Relaxed structures: Ga3P2As

One point defect at a time was put into Ga3P2As: Ga vacancy (next to 4 P); As vacancy. The perfect cell has 30 atoms. Its lattice was held, and the atoms relaxed.

Ga3P2As (I-4m2), relaxed in LDA (VASP):
{"group": "I-4m2", "cell": {"a": 3.866, "c": 16.389}, "sites": [["As", "2c", 0, 0.5, 0.25], ["Ga", "2b", 0, 0, 0.5], ["Ga", "4e", 0, 0, 0.1626], ["P", "4f", 0, 0.5, 0.5814]]}

A neutral Ga vacancy (next to 4 P) in Ga3P2As (I-4m2), 30-atom cell, spin-polarized, relaxed in LDA (VASP):
{"group": "I-4", "cell": {"a": 8.644, "c": 16.389}, "sites": [["As", "2a", 0, 0, 0], ["As", "8g", 0.102, 0.299, 0.5001], ["Ga", "4f", 0, 0.5, 0.0874], ["Ga", "8g", 0.0933, 0.7959, 0.9089], ["Ga", "8g", 0.1007, 0.7939, 0.5911], ["Ga", "8g", 0.1056, 0.8022, 0.2479], ["P", "4e", 0, 0, 0.3311], ["P", "8g", 0.0928, 0.316, 0.8233], ["P", "8g", 0.0996, 0.2989, 0.1685]]}

A neutral As vacancy in Ga3P2As (I-4m2), 30-atom cell, relaxed in LDA (VASP):
{"group": "I-4", "cell": {"a": 8.644, "c": 16.389}, "sites": [["As", "8g", 0.1242, 0.8062, 0.2533], ["Ga", "2b", 0, 0, 0.5], ["Ga", "4e", 0, 0, 0.1657], ["Ga", "8g", 0.0783, 0.3452, 0.6645], ["Ga", "8g", 0.0931, 0.2946, 0.3363], ["Ga", "8g", 0.1053, 0.2963, 0.003], ["P", "4f", 0, 0.5, 0.0828], ["P", "8g", 0.0922, 0.7978, 0.9169], ["P", "8g", 0.0991, 0.7973, 0.5818]]}
